Relaxed structures: BaSi2

A uniaxial stress strained BaSi2 along [001]. Positive strain is tensile. The atoms and the rest of the lattice relaxed, so that the only stress is the imposed one.

BaSi2 (Pnma), +0.5% uniaxial strain along [001], relaxed in r2SCAN:
{"group": "Pnma", "cell": {"a": 9.03, "b": 6.746, "c": 11.658}, "sites": [["Ba", "4c", 0.0132, 0.25, 0.8079], ["Ba", "4c", 0.1578, 0.75, 0.5957], ["Si", "4c", 0.0862, 0.75, 0.9107], ["Si", "4c", 0.1978, 0.25, 0.533], ["Si", "8d", 0.1948, 0.0728, 0.3558]]}

BaSi2 (Pnma), +0.5% uniaxial strain along [001], relaxed in PBEsol:
{"group": "Pnma", "cell": {"a": 8.847, "b": 6.613, "c": 11.404}, "sites": [["Ba", "4c", 0.0159, 0.25, 0.8109], ["Ba", "4c", 0.1605, 0.75, 0.5957], ["Si", "4c", 0.0852, 0.75, 0.9077], ["Si", "4c", 0.1935, 0.25, 0.5357], ["Si", "8d", 0.1894, 0.0686, 0.3538]]}

BaSi2 (Pnma), +1% uniaxial strain along [001], relaxed in r2SCAN:
{"group": "Pnma", "cell": {"a": 9.013, "b": 6.74, "c": 11.716}, "sites": [["Ba", "4c", 0.0127, 0.25, 0.8079], ["Ba", "4c", 0.1582, 0.75, 0.5959], ["Si", "4c", 0.0856, 0.75, 0.9109], ["Si", "4c", 0.1979, 0.25, 0.5324], ["Si", "8d", 0.1951, 0.0726, 0.3561]]}

BaSi2 (Pnma), +1% uniaxial strain along [001], relaxed in PBEsol:
{"group": "Pnma", "cell": {"a": 8.833, "b": 6.606, "c": 11.461}, "sites": [["Ba", "4c", 0.0154, 0.25, 0.8109], ["Ba", "4c", 0.1609, 0.75, 0.5962], ["Si", "4c", 0.0848, 0.75, 0.9081], ["Si", "4c", 0.1933, 0.25, 0.5353], ["Si", "8d", 0.1895, 0.0683, 0.3543]]}

BaSi2 (Pnma), +1.5% uniaxial strain along [001], relaxed in r2SCAN:
{"group": "Pnma", "cell": {"a": 8.996, "b": 6.734, "c": 11.774}, "sites": [["Ba", "4c", 0.0123, 0.25, 0.8079], ["Ba", "4c", 0.1586, 0.75, 0.5961], ["Si", "4c", 0.085, 0.75, 0.9111], ["Si", "4c", 0.1979, 0.25, 0.5319], ["Si", "8d", 0.1953, 0.0724, 0.3564]]}

BaSi2 (Pnma), +1.5% uniaxial strain along [001], relaxed in PBEsol:
{"group": "Pnma", "cell": {"a": 8.82, "b": 6.598, "c": 11.517}, "sites": [["Ba", "4c", 0.0149, 0.25, 0.8109], ["Ba", "4c", 0.1614, 0.75, 0.5966], ["Si", "4c", 0.0845, 0.75, 0.9085], ["Si", "4c", 0.1931, 0.25, 0.5348], ["Si", "8d", 0.1896, 0.068, 0.3548]]}

BaSi2 (Pnma), +1.5% uniaxial strain along [001], other dimensions held, relaxed in r2SCAN:
{"group": "Pnma", "cell": {"a": 9.048, "b": 6.751, "c": 11.774}, "sites": [["Ba", "4c", 0.0122, 0.25, 0.8081], ["Ba", "4c", 0.1574, 0.75, 0.5961], ["Si", "4c", 0.086, 0.75, 0.9111], ["Si", "4c", 0.1982, 0.25, 0.532], ["Si", "8d", 0.1955, 0.0727, 0.3563]]}

BaSi2 (Pnma), +1.5% uniaxial strain along [001], other dimensions held, relaxed in PBEsol:
{"group": "Pnma", "cell": {"a": 8.862, "b": 6.62, "c": 11.517}, "sites": [["Ba", "4c", 0.0148, 0.25, 0.8108], ["Ba", "4c", 0.1601, 0.75, 0.5964], ["Si", "4c", 0.0849, 0.75, 0.9085], ["Si", "4c", 0.1937, 0.25, 0.5348], ["Si", "8d", 0.1901, 0.0685, 0.3546]]}
